Relaxed structures: InN

In InN, every In atom was replaced by V, Zr or Ta. Each began in the structure of InN, and the atoms and the lattice relaxed within its symmetry.

ZrN (Fm-3m), held on the lattice of InN, relaxed in PBE (VASP):
{"group": "Fm-3m", "cell": {"a": 4.708}, "sites": [["N", "4a", 0, 0, 0], ["Zr", "4b", 0, 0, 0.5]]}
